Relaxed structures: Hg2Zn3Te5

Biaxial strain was applied to Hg2Zn3Te5 in the (001) plane. Positive strain is tensile. The atoms and the rest of the lattice relaxed, so that the only stress is the imposed one.

Hg2Zn3Te5 (I-4m2), relaxed in r2SCAN (VASP):
{"group": "I-4m2", "cell": {"a": 4.437, "c": 31.727}, "sites": [["Hg", "4e", 0, 0, 0.3048], ["Te", "2d", 0, 0.5, 0.75], ["Te", "4f", 0, 0.5, 0.14], ["Te", "4f", 0, 0.5, 0.5468], ["Zn", "2b", 0, 0, 0.5], ["Zn", "4e", 0, 0, 0.0938]]}

Hg2Zn3Te5 (I-4m2), relaxed in rev-vdW-DF2 (VASP):
{"group": "I-4m2", "cell": {"a": 4.455, "c": 31.807}, "sites": [["Hg", "4e", 0, 0, 0.3049], ["Te", "2d", 0, 0.5, 0.75], ["Te", "4f", 0, 0.5, 0.1399], ["Te", "4f", 0, 0.5, 0.5468], ["Zn", "2b", 0, 0, 0.5], ["Zn", "4e", 0, 0, 0.0936]]}

Hg2Zn3Te5 (I-4m2), -3% biaxial strain in the (001) plane, relaxed in r2SCAN (VASP):
{"group": "I-4m2", "cell": {"a": 4.304, "c": 32.83}, "sites": [["Hg", "4e", 0, 0, 0.1951], ["Te", "2c", 0, 0.5, 0.25], ["Te", "4f", 0, 0.5, 0.0468], ["Te", "4f", 0, 0.5, 0.6399], ["Zn", "2a", 0, 0, 0], ["Zn", "4e", 0, 0, 0.4064]]}

Hg2Zn3Te5 (I-4m2), -3% biaxial strain in the (001) plane, relaxed in PBEsol (Quantum ESPRESSO):
{"group": "I-4m2", "cell": {"a": 4.277, "c": 32.574}, "sites": [["Hg", "4e", 0, 0, 0.1952], ["Te", "2c", 0, 0.5, 0.25], ["Te", "4f", 0, 0.5, 0.0468], ["Te", "4f", 0, 0.5, 0.64], ["Zn", "2a", 0, 0, 0], ["Zn", "4e", 0, 0, 0.4063]]}

Hg2Zn3Te5 (I-4m2), -3% biaxial strain in the (001) plane, relaxed in rev-vdW-DF2 (VASP):
{"group": "I-4m2", "cell": {"a": 4.322, "c": 32.971}, "sites": [["Hg", "4e", 0, 0, 0.3049], ["Te", "2d", 0, 0.5, 0.75], ["Te", "4f", 0, 0.5, 0.1399], ["Te", "4f", 0, 0.5, 0.5468], ["Zn", "2b", 0, 0, 0.5], ["Zn", "4e", 0, 0, 0.0936]]}

Hg2Zn3Te5 (I-4m2), -1.5% biaxial strain in the (001) plane, relaxed in r2SCAN (VASP):
{"group": "I-4m2", "cell": {"a": 4.37, "c": 32.29}, "sites": [["Hg", "4e", 0, 0, 0.1951], ["Te", "2c", 0, 0.5, 0.25], ["Te", "4f", 0, 0.5, 0.0468], ["Te", "4f", 0, 0.5, 0.6399], ["Zn", "2a", 0, 0, 0], ["Zn", "4e", 0, 0, 0.4063]]}

Hg2Zn3Te5 (I-4m2), -1.5% biaxial strain in the (001) plane, relaxed in PBEsol (Quantum ESPRESSO):
{"group": "I-4m2", "cell": {"a": 4.343, "c": 32.003}, "sites": [["Hg", "4e", 0, 0, 0.1952], ["Te", "2c", 0, 0.5, 0.25], ["Te", "4f", 0, 0.5, 0.0468], ["Te", "4f", 0, 0.5, 0.64], ["Zn", "2a", 0, 0, 0], ["Zn", "4e", 0, 0, 0.4063]]}

Hg2Zn3Te5 (I-4m2), -1.5% biaxial strain in the (001) plane, relaxed in rev-vdW-DF2 (VASP):
{"group": "I-4m2", "cell": {"a": 4.388, "c": 32.396}, "sites": [["Hg", "4e", 0, 0, 0.1951], ["Te", "2c", 0, 0.5, 0.25], ["Te", "4f", 0, 0.5, 0.0468], ["Te", "4f", 0, 0.5, 0.6399], ["Zn", "2a", 0, 0, 0], ["Zn", "4e", 0, 0, 0.4064]]}

Hg2Zn3Te5 (I-4m2), +1.5% biaxial strain in the (001) plane, relaxed in r2SCAN (VASP):
{"group": "I-4m2", "cell": {"a": 4.503, "c": 31.138}, "sites": [["Hg", "4e", 0, 0, 0.1951], ["Te", "2c", 0, 0.5, 0.25], ["Te", "4f", 0, 0.5, 0.0467], ["Te", "4f", 0, 0.5, 0.6398], ["Zn", "2a", 0, 0, 0], ["Zn", "4e", 0, 0, 0.4065]]}

Hg2Zn3Te5 (I-4m2), +1.5% biaxial strain in the (001) plane, relaxed in PBEsol (Quantum ESPRESSO):
{"group": "I-4m2", "cell": {"a": 4.475, "c": 30.847}, "sites": [["Hg", "4e", 0, 0, 0.1951], ["Te", "2c", 0, 0.5, 0.25], ["Te", "4f", 0, 0.5, 0.0468], ["Te", "4f", 0, 0.5, 0.6399], ["Zn", "2a", 0, 0, 0], ["Zn", "4e", 0, 0, 0.4064]]}

Hg2Zn3Te5 (I-4m2), +1.5% biaxial strain in the (001) plane, relaxed in rev-vdW-DF2 (VASP):
{"group": "I-4m2", "cell": {"a": 4.522, "c": 31.214}, "sites": [["Hg", "4e", 0, 0, 0.3049], ["Te", "2d", 0, 0.5, 0.75], ["Te", "4f", 0, 0.5, 0.1398], ["Te", "4f", 0, 0.5, 0.5468], ["Zn", "2b", 0, 0, 0.5], ["Zn", "4e", 0, 0, 0.0936]]}

Hg2Zn3Te5 (I-4m2), +3% biaxial strain in the (001) plane, relaxed in r2SCAN (VASP):
{"group": "I-4m2", "cell": {"a": 4.57, "c": 30.546}, "sites": [["Hg", "4e", 0, 0, 0.1951], ["Te", "2c", 0, 0.5, 0.25], ["Te", "4f", 0, 0.5, 0.0468], ["Te", "4f", 0, 0.5, 0.6398], ["Zn", "2a", 0, 0, 0], ["Zn", "4e", 0, 0, 0.4064]]}

Hg2Zn3Te5 (I-4m2), +3% biaxial strain in the (001) plane, relaxed in PBEsol (Quantum ESPRESSO):
{"group": "I-4m2", "cell": {"a": 4.542, "c": 30.21}, "sites": [["Hg", "4e", 0, 0, 0.1951], ["Te", "2c", 0, 0.5, 0.25], ["Te", "4f", 0, 0.5, 0.0468], ["Te", "4f", 0, 0.5, 0.6398], ["Zn", "2a", 0, 0, 0], ["Zn", "4e", 0, 0, 0.4064]]}

Hg2Zn3Te5 (I-4m2), +3% biaxial strain in the (001) plane, relaxed in rev-vdW-DF2 (VASP):
{"group": "I-4m2", "cell": {"a": 4.589, "c": 30.595}, "sites": [["Hg", "4e", 0, 0, 0.1951], ["Te", "2c", 0, 0.5, 0.25], ["Te", "4f", 0, 0.5, 0.0468], ["Te", "4f", 0, 0.5, 0.6398], ["Zn", "2a", 0, 0, 0], ["Zn", "4e", 0, 0, 0.4064]]}

Hg2Zn3Te5 (I-4m2), +3% biaxial strain in the (001) plane, other dimensions held, relaxed in r2SCAN (VASP):
{"group": "I-4m2", "cell": {"a": 4.57, "c": 31.724}, "sites": [["Hg", "4e", 0, 0, 0.3048], ["Te", "2d", 0, 0.5, 0.75], ["Te", "4f", 0, 0.5, 0.1401], ["Te", "4f", 0, 0.5, 0.5469], ["Zn", "2b", 0, 0, 0.5], ["Zn", "4e", 0, 0, 0.0938]]}

Hg2Zn3Te5 (I-4m2), +3% biaxial strain in the (001) plane, other dimensions held, relaxed in PBEsol (Quantum ESPRESSO):
{"group": "I-4m2", "cell": {"a": 4.542, "c": 31.433}, "sites": [["Hg", "4e", 0, 0, 0.1953], ["Te", "2c", 0, 0.5, 0.25], ["Te", "4f", 0, 0.5, 0.0469], ["Te", "4f", 0, 0.5, 0.6402], ["Zn", "2a", 0, 0, 0], ["Zn", "4e", 0, 0, 0.4062]]}

Hg2Zn3Te5 (I-4m2), +3% biaxial strain in the (001) plane, other dimensions held, relaxed in rev-vdW-DF2 (VASP):
{"group": "I-4m2", "cell": {"a": 4.589, "c": 31.807}, "sites": [["Hg", "4e", 0, 0, 0.3048], ["Te", "2d", 0, 0.5, 0.75], ["Te", "4f", 0, 0.5, 0.1401], ["Te", "4f", 0, 0.5, 0.5468], ["Zn", "2b", 0, 0, 0.5], ["Zn", "4e", 0, 0, 0.0937]]}
